Computed properties of BiInGa2O6 (P-3m1)

This crystal was modelled from ScInGa2O6 (P-3m1; itself made from InGaO3 by substitution) by replacing Sc by Bi.

Method
VASP relaxed the cell in PBEsol, with PBE PAW potentials (O, Ga_d, In_d, Bi_d), a 520 eV cutoff, Gaussian smearing of 0.02 eV. That geometry also served for the hybrid HSEsol (VASP). A copy was also relaxed with the machine-learned potential SevenNet-l3i5.

Computing times, on virtual CPUs of a shared server
Method | k-points | One run
PBEsol (VASP) | 9×9×2 | 4.2 min on 1 CPU
r2SCAN (VASP) | 9×9×2 | 8.6 min on 2 CPUs
HSEsol (VASP) | 5×5×1 | 19 min on 2 CPUs
SevenNet-l3i5 | n/a | under 1 s on 1 CPU
One run is the wall time to compute the 10-atom cell from scratch, at fixed geometry with those k-points, plus any analysis of its bands, orbitals and charges, which differs between methods.

Spin-orbit coupling is left out of the properties listed below, though the crystal holds Bi.

Structure
data_BiInGa2O6
_symmetry_space_group_name_H-M 'P-3m1'
_symmetry_Int_Tables_number 164
_cell_length_a 3.428
_cell_length_b 3.428
_cell_length_c 12.245
_cell_angle_alpha 90
_cell_angle_beta 90
_cell_angle_gamma 120
loop_
_atom_site_label
_atom_site_fract_x
_atom_site_fract_y
_atom_site_fract_z
O1 0.3333 0.6667 0.4187
O2 0.3333 0.6667 0.1028
O3 0 0 0.2607
Bi1 0 0 0
Ga1 0.3333 0.6667 0.2611
In1 0 0 0.5

In has 6 O at 2.22 Å; Ga has 5 O at 1.93 to 1.98 Å; Bi has 6 O at 2.35 Å.

Properties
Property | Method and value
Band gap (eV) | PBEsol gives 0.83, HSEsol gives 1.97
Formation energy (eV/atom) | PBEsol gives −1.655, SevenNet-l3i5 gives −1.563
Volume per atom (Å³) | PBEsol gives 12.46, SevenNet-l3i5 gives 12.90
Bulk modulus (GPa) | SevenNet-l3i5 gives 156
Harmonic-mean electron mass (m_e) | PBEsol gives 0.243
Harmonic-mean hole mass (m_e) | PBEsol gives 2.02

In PBEsol the gap is indirect; the valence edge is mainly O p.

Stability
At 0 K, PBEsol finds no imaginary vibration at the zone centre, though SevenNet-l3i5 finds it unstable, with imaginary vibration in a supercell of 40 atoms (down to 38i cm⁻¹).